Relaxed structures: Ba3Sn2O7

In Ba3Sn2O7, one Sn atom in 4 was replaced by V, Fe or Hf. All runs used one cell of 24 atoms, in which the atoms and the lattice relaxed.

V substituting for Sn in Ba3Sn2O7 (I4/mmm), 1 in 4, spin-polarized, relaxed in r2SCAN:
24
Lattice="-4.1211 4.1211 0 -4.1211 -4.1211 0 -2.0605 -2.0605 10.681" pbc="T T T"
Sn -6.182 -2.061 2.02
O -4.123 -2.052 2.02
Sn -2.061 -2.061 2.046
O -6.173 -0.002 2.02
O -2.069 0.002 2.02
O -4.119 2.052 2.02
Ba -4.121 0 3.949
Ba -4.121 -4.121 3.959
O -6.182 -2.061 4.097
O -2.061 -2.061 4.107
O -4.121 -4.121 6.577
Ba -6.182 -2.061 6.789
Ba -2.061 -2.061 6.795
O -4.121 0 6.801
O -6.219 -4.122 8.646
Sn -4.121 -4.121 8.624
O -8.243 -2.098 8.646
O -4.12 -2.023 8.646
O -6.144 0.001 8.646
V -4.121 0 8.619
Ba -6.182 -2.061 10.615
Ba -2.061 -2.061 10.617
O -4.121 0 10.584
O -4.121 -4.121 10.67

V substituting for Sn in Ba3Sn2O7 (I4/mmm), 1 in 4, spin-polarized, relaxed in PBEsol:
24
Lattice="-4.1066 4.1066 0 -4.1066 -4.1066 0 -2.0533 -2.0533 10.5885" pbc="T T T"
Sn -6.16 -2.053 2.013
Sn -2.053 -2.053 2.044
O -4.108 -2.044 2.008
O -6.151 -0.002 2.008
O -2.062 0.002 2.008
O -4.105 2.044 2.008
Ba -4.107 -4.107 3.923
Ba -4.107 0 3.92
O -6.16 -2.053 4.091
O -2.053 -2.053 4.105
O -4.107 -4.107 6.492
Ba -6.16 -2.053 6.734
Ba -2.053 -2.053 6.741
O -4.107 0 6.716
Sn -4.107 -4.107 8.536
V -4.107 0 8.532
O -6.206 -4.107 8.565
O -8.214 -2.099 8.565
O -4.106 -2.007 8.565
O -6.114 0.001 8.565
Ba -6.16 -2.053 10.518
Ba -2.053 -2.053 10.519
O -4.107 0 10.485
O -4.107 -4.107 10.576

Fe substituting for Sn in Ba3Sn2O7 (I4/mmm), 1 in 4, spin-polarized, relaxed in r2SCAN:
24
Lattice="-4.1229 4.1229 0 -4.1227 -4.1227 0 -2.0614 -2.0614 10.6594" pbc="T T T"
Sn -6.184 -2.061 2.023
O -4.129 -2.051 2.016
Sn -2.061 -2.061 2.039
O -6.174 -0.006 2.016
O -2.071 0.006 2.016
O -4.116 2.051 2.016
Ba -4.123 -4.123 3.954
Ba -4.123 0 3.961
O -6.184 -2.061 4.094
O -2.061 -2.061 4.094
O -4.123 -4.123 6.549
Ba -6.184 -2.061 6.781
Ba -2.061 -2.061 6.786
O -4.123 0 6.792
O -6.214 -4.124 8.626
Sn -4.123 -4.123 8.599
O -8.247 -2.091 8.626
O -4.122 -2.031 8.626
O -6.154 0.001 8.626
Fe -4.123 0 8.625
O -4.123 0 10.54
Ba -6.184 -2.061 10.586
Ba -2.061 -2.061 10.585
O -4.123 -4.123 10.654

Fe substituting for Sn in Ba3Sn2O7 (I4/mmm), 1 in 4, spin-polarized, relaxed in PBEsol:
24
Lattice="-4.1103 4.1103 0 -4.1102 -4.1102 0 -2.0551 -2.0551 10.5617" pbc="T T T"
Sn -6.165 -2.055 2.014
Sn -2.055 -2.055 2.035
O -4.117 -2.043 2.003
O -6.153 -0.006 2.003
O -2.067 0.007 2.003
O -4.104 2.043 2.003
Ba -4.11 -4.11 3.914
Ba -4.11 0 3.93
O -6.165 -2.055 4.088
O -2.055 -2.055 4.09
O -4.11 -4.11 6.457
Ba -6.165 -2.055 6.724
Ba -2.055 -2.055 6.73
O -4.11 0 6.715
O -6.203 -4.112 8.541
Sn -4.11 -4.11 8.506
O -8.222 -2.093 8.541
O -4.109 -2.017 8.541
O -6.127 0.002 8.541
Fe -4.11 0 8.533
O -4.11 0 10.431
Ba -6.165 -2.055 10.482
Ba -2.055 -2.055 10.481
O -4.11 -4.11 10.556

Hf substituting for Sn in Ba3Sn2O7 (I4/mmm), 1 in 4, relaxed in r2SCAN:
24
Lattice="-4.1523 4.1523 0 -4.1523 -4.1523 0 -2.0762 -2.0762 10.8194" pbc="T T T"
Ba -4.152 -4.152 0.02
O -6.228 -2.076 0.029
O -2.076 -2.076 0.006
Ba -4.152 0 0.019
Sn -6.228 -2.076 2.086
O -4.149 -2.077 2.062
Sn -2.076 -2.076 2.084
O -6.229 0.003 2.062
O -2.075 -0.003 2.062
O -4.155 2.077 2.062
Ba -4.152 -4.152 4.004
Ba -4.152 0 3.997
O -6.228 -2.076 4.145
O -2.076 -2.076 4.148
O -4.152 -4.152 6.661
O -4.152 0 6.67
Ba -6.228 -2.076 6.791
Ba -2.076 -2.076 6.79
Sn -4.152 -4.152 8.734
Hf -4.152 0 8.735
O -6.225 -4.152 8.757
O -8.304 -2.073 8.757
O -4.153 -2.079 8.757
O -6.232 0 8.757

Hf substituting for Sn in Ba3Sn2O7 (I4/mmm), 1 in 4, relaxed in PBEsol:
24
Lattice="-4.1409 4.1409 0 -4.1408 -4.1408 0 -2.0704 -2.0704 10.7276" pbc="T T T"
Ba -4.141 -4.141 0.02
O -6.211 -2.07 0.024
O -2.07 -2.07 0.004
Ba -4.141 0 0.019
Sn -6.211 -2.07 2.08
O -4.138 -2.071 2.05
Sn -2.07 -2.07 2.08
O -6.212 0.003 2.05
O -2.07 -0.003 2.05
O -4.144 2.071 2.05
Ba -4.141 -4.141 3.97
Ba -4.141 0 3.964
O -6.211 -2.07 4.14
O -2.07 -2.07 4.144
O -4.141 -4.141 6.574
O -4.141 0 6.59
Ba -6.211 -2.07 6.735
Ba -2.07 -2.07 6.734
Sn -4.141 -4.141 8.646
O -6.213 -4.14 8.675
O -8.281 -2.072 8.675
O -4.141 -2.069 8.675
O -6.21 0 8.675
Hf -4.141 0 8.65
